Relaxed structures: In5P4As

The amount of Cd in In5P4As was varied, by putting it in place of one In atom (site 2 of 3) in cells of 20 and 10 atoms. In each cell the atoms and the lattice relaxed.

Cd substituting for In (site 2 of 3) in In5P4As (I-4m2), 10% Cd, relaxed in PBE (VASP):
20
Lattice="-4.2331 4.2212 0 -4.2374 -4.2256 0 2.1187 2.1128 15.0881" pbc="T T T"
In -2.119 -2.113 0.023
In -2.117 2.111 0.022
P -6.353 -0.003 1.485
P -2.118 -0.001 1.485
In -4.235 -0.002 2.951
Cd 0 0 2.96
P -4.237 -2.108 4.459
P -4.234 2.104 4.459
In -2.119 -2.113 5.909
In -2.117 2.111 5.911
As -2.11 -0.002 7.547
As -2.123 4.223 7.547
In -4.235 -0.002 9.138
In 0 0 9.153
P -4.23 2.106 10.635
P -0.003 2.115 10.635
In -2.119 -2.113 12.122
In -2.117 2.111 12.14
P -2.117 -0.009 13.606
P -2.116 4.23 13.606

Cd substituting for In (site 2 of 3) in In5P4As (I-4m2), 20% Cd, relaxed in PBE (VASP):
10
Lattice="0 -4.2083 0 -4.2109 0 0 2.1055 -2.1042 -15.21" pbc="T T T"
In 0 -4.208 -15.2
P 0 -2.104 -13.742
Cd -2.105 -2.104 -12.22
P -2.105 -4.208 -10.688
In 0 -4.208 -9.236
As 0 -2.104 -7.589
In -2.105 -2.104 -5.986
P -2.105 -4.208 -4.492
In 0 -4.208 -2.989
P 0 -2.104 -1.513
